Relaxed structures: Ba2RuZnN

In Ba2RuZnN, one N atom in 6 was replaced by C, O or F. All runs used one cell of 30 atoms, in which the atoms and the lattice relaxed.

Ba2RuZnN (P4/mmm), relaxed in HISS:
{"group": "P4/mmm", "cell": {"a": 5.76, "c": 3.772}, "sites": [["Ba", "2e", 0, 0.5, 0.5], ["N", "1b", 0, 0, 0.5], ["Ru", "1a", 0, 0, 0], ["Zn", "1c", 0.5, 0.5, 0]]}

C substituting for N in Ba2RuZnN (P4/mmm), 1 in 6, relaxed in r2SCAN:
{"group": "I4/mmm", "cell": {"a": 8.141, "c": 22.975}, "sites": [["Ba", "8h", 0.2486, 0.2486, 0.5], ["Ba", "16m", 0.2498, 0.2498, 0.1665], ["C", "2a", 0, 0, 0], ["N", "2b", 0, 0, 0.5], ["N", "4e", 0, 0, 0.1694], ["N", "4e", 0, 0, 0.3341], ["Ru", "4e", 0, 0, 0.0832], ["Ru", "4e", 0, 0, 0.2513], ["Ru", "4e", 0, 0, 0.4172], ["Zn", "4d", 0, 0.5, 0.25], ["Zn", "8g", 0, 0.5, 0.0836]]}

C substituting for N in Ba2RuZnN (P4/mmm), 1 in 6, relaxed in PBEsol:
{"group": "I4/mmm", "cell": {"a": 7.981, "c": 22.843}, "sites": [["Ba", "8h", 0.2487, 0.2487, 0.5], ["Ba", "16m", 0.2499, 0.2499, 0.1665], ["C", "2a", 0, 0, 0], ["N", "2b", 0, 0, 0.5], ["N", "4e", 0, 0, 0.1692], ["N", "4e", 0, 0, 0.3342], ["Ru", "4e", 0, 0, 0.0835], ["Ru", "4e", 0, 0, 0.2513], ["Ru", "4e", 0, 0, 0.4171], ["Zn", "4d", 0, 0.5, 0.25], ["Zn", "8g", 0, 0.5, 0.0835]]}

C substituting for N in Ba2RuZnN (P4/mmm), 1 in 6, relaxed in HSE06:
{"group": "I4/mmm", "cell": {"a": 8.143, "c": 22.858}, "sites": [["Ba", "8h", 0.2492, 0.2492, 0.5], ["Ba", "16m", 0.25, 0.25, 0.1663], ["C", "2a", 0, 0, 0], ["N", "2b", 0, 0, 0.5], ["N", "4e", 0, 0, 0.1701], ["N", "4e", 0, 0, 0.3341], ["Ru", "4e", 0, 0, 0.0832], ["Ru", "4e", 0, 0, 0.2514], ["Ru", "4e", 0, 0, 0.4174], ["Zn", "4d", 0, 0.5, 0.25], ["Zn", "8g", 0, 0.5, 0.0833]]}

C substituting for N in Ba2RuZnN (P4/mmm), 1 in 6, relaxed in HISS:
{"group": "I4/mmm", "cell": {"a": 8.153, "c": 22.798}, "sites": [["Ba", "8h", 0.2494, 0.2494, 0.5], ["Ba", "16m", 0.2499, 0.2499, 0.1658], ["C", "2a", 0, 0, 0], ["N", "2b", 0, 0, 0.5], ["N", "4e", 0, 0, 0.1713], ["N", "4e", 0, 0, 0.3337], ["Ru", "4e", 0, 0, 0.0825], ["Ru", "4e", 0, 0, 0.2515], ["Ru", "4e", 0, 0, 0.4181], ["Zn", "4d", 0, 0.5, 0.25], ["Zn", "8g", 0, 0.5, 0.083]]}

O substituting for N in Ba2RuZnN (P4/mmm), 1 in 6, relaxed in r2SCAN:
{"group": "I4/mmm", "cell": {"a": 8.097, "c": 22.954}, "sites": [["Ba", "8h", 0.2478, 0.2478, 0], ["Ba", "16m", 0.2499, 0.2499, 0.3332], ["N", "2b", 0, 0, 0.5], ["N", "4e", 0, 0, 0.1682], ["N", "4e", 0, 0, 0.334], ["O", "2a", 0, 0, 0], ["Ru", "4e", 0, 0, 0.0879], ["Ru", "4e", 0, 0, 0.2504], ["Ru", "4e", 0, 0, 0.4173], ["Zn", "4d", 0, 0.5, 0.25], ["Zn", "8g", 0, 0.5, 0.0833]]}

O substituting for N in Ba2RuZnN (P4/mmm), 1 in 6, relaxed in PBEsol:
{"group": "I4/mmm", "cell": {"a": 7.943, "c": 22.797}, "sites": [["Ba", "8h", 0.2482, 0.2482, 0], ["Ba", "16m", 0.2498, 0.2498, 0.3333], ["N", "2b", 0, 0, 0.5], ["N", "4e", 0, 0, 0.1678], ["N", "4e", 0, 0, 0.3337], ["O", "2a", 0, 0, 0], ["Ru", "4e", 0, 0, 0.0871], ["Ru", "4e", 0, 0, 0.2502], ["Ru", "4e", 0, 0, 0.4172], ["Zn", "4d", 0, 0.5, 0.25], ["Zn", "8g", 0, 0.5, 0.0832]]}

O substituting for N in Ba2RuZnN (P4/mmm), 1 in 6, relaxed in HSE06:
{"group": "I4/mmm", "cell": {"a": 8.098, "c": 22.838}, "sites": [["Ba", "8h", 0.248, 0.248, 0], ["Ba", "16m", 0.2498, 0.2498, 0.1668], ["N", "2b", 0, 0, 0.5], ["N", "4e", 0, 0, 0.1684], ["N", "4e", 0, 0, 0.3341], ["O", "2a", 0, 0, 0], ["Ru", "4e", 0, 0, 0.0884], ["Ru", "4e", 0, 0, 0.2503], ["Ru", "4e", 0, 0, 0.4175], ["Zn", "4d", 0, 0.5, 0.25], ["Zn", "8g", 0, 0.5, 0.0835]]}

O substituting for N in Ba2RuZnN (P4/mmm), 1 in 6, relaxed in HISS:
{"group": "I4/mmm", "cell": {"a": 8.102, "c": 22.77}, "sites": [["Ba", "8h", 0.2474, 0.2474, 0], ["Ba", "16m", 0.2496, 0.2496, 0.1669], ["N", "2b", 0, 0, 0.5], ["N", "4e", 0, 0, 0.1688], ["N", "4e", 0, 0, 0.3344], ["O", "2a", 0, 0, 0], ["Ru", "4e", 0, 0, 0.0889], ["Ru", "4e", 0, 0, 0.2504], ["Ru", "4e", 0, 0, 0.4175], ["Zn", "4d", 0, 0.5, 0.25], ["Zn", "8g", 0, 0.5, 0.0837]]}

F substituting for N in Ba2RuZnN (P4/mmm), 1 in 6, relaxed in r2SCAN:
{"group": "I4/mmm", "cell": {"a": 8.103, "c": 23.24}, "sites": [["Ba", "8h", 0.2499, 0.2499, 0.5], ["Ba", "16m", 0.2493, 0.2493, 0.3333], ["F", "2a", 0, 0, 0], ["N", "2b", 0, 0, 0.5], ["N", "4e", 0, 0, 0.1733], ["N", "4e", 0, 0, 0.3359], ["Ru", "4e", 0, 0, 0.0953], ["Ru", "4e", 0, 0, 0.2533], ["Ru", "4e", 0, 0, 0.4184], ["Zn", "4d", 0, 0.5, 0.25], ["Zn", "8g", 0, 0.5, 0.0828]]}

F substituting for N in Ba2RuZnN (P4/mmm), 1 in 6, relaxed in PBEsol:
{"group": "I4/mmm", "cell": {"a": 7.947, "c": 23.052}, "sites": [["Ba", "8h", 0.2496, 0.2496, 0.5], ["Ba", "16m", 0.2493, 0.2493, 0.3333], ["F", "2a", 0, 0, 0], ["N", "2b", 0, 0, 0.5], ["N", "4e", 0, 0, 0.1725], ["N", "4e", 0, 0, 0.3354], ["Ru", "4e", 0, 0, 0.094], ["Ru", "4e", 0, 0, 0.2528], ["Ru", "4e", 0, 0, 0.4181], ["Zn", "4d", 0, 0.5, 0.25], ["Zn", "8g", 0, 0.5, 0.0828]]}

F substituting for N in Ba2RuZnN (P4/mmm), 1 in 6, relaxed in HSE06:
{"group": "I4/mmm", "cell": {"a": 8.11, "c": 23.168}, "sites": [["Ba", "8h", 0.2493, 0.2493, 0.5], ["Ba", "16m", 0.2497, 0.2497, 0.3333], ["F", "2a", 0, 0, 0], ["N", "2b", 0, 0, 0.5], ["N", "4e", 0, 0, 0.1746], ["N", "4e", 0, 0, 0.3363], ["Ru", "4e", 0, 0, 0.0966], ["Ru", "4e", 0, 0, 0.2537], ["Ru", "4e", 0, 0, 0.4187], ["Zn", "4d", 0, 0.5, 0.25], ["Zn", "8g", 0, 0.5, 0.0832]]}

F substituting for N in Ba2RuZnN (P4/mmm), 1 in 6, relaxed in HISS:
{"group": "I4/mmm", "cell": {"a": 8.104, "c": 23.13}, "sites": [["Ba", "8h", 0.2496, 0.2496, 0], ["Ba", "16m", 0.2497, 0.2497, 0.1665], ["F", "2a", 0, 0, 0], ["N", "2b", 0, 0, 0.5], ["N", "4e", 0, 0, 0.1758], ["N", "4e", 0, 0, 0.3364], ["Ru", "4e", 0, 0, 0.0969], ["Ru", "4e", 0, 0, 0.254], ["Ru", "4e", 0, 0, 0.4191], ["Zn", "4d", 0, 0.5, 0.25], ["Zn", "8g", 0, 0.5, 0.083]]}
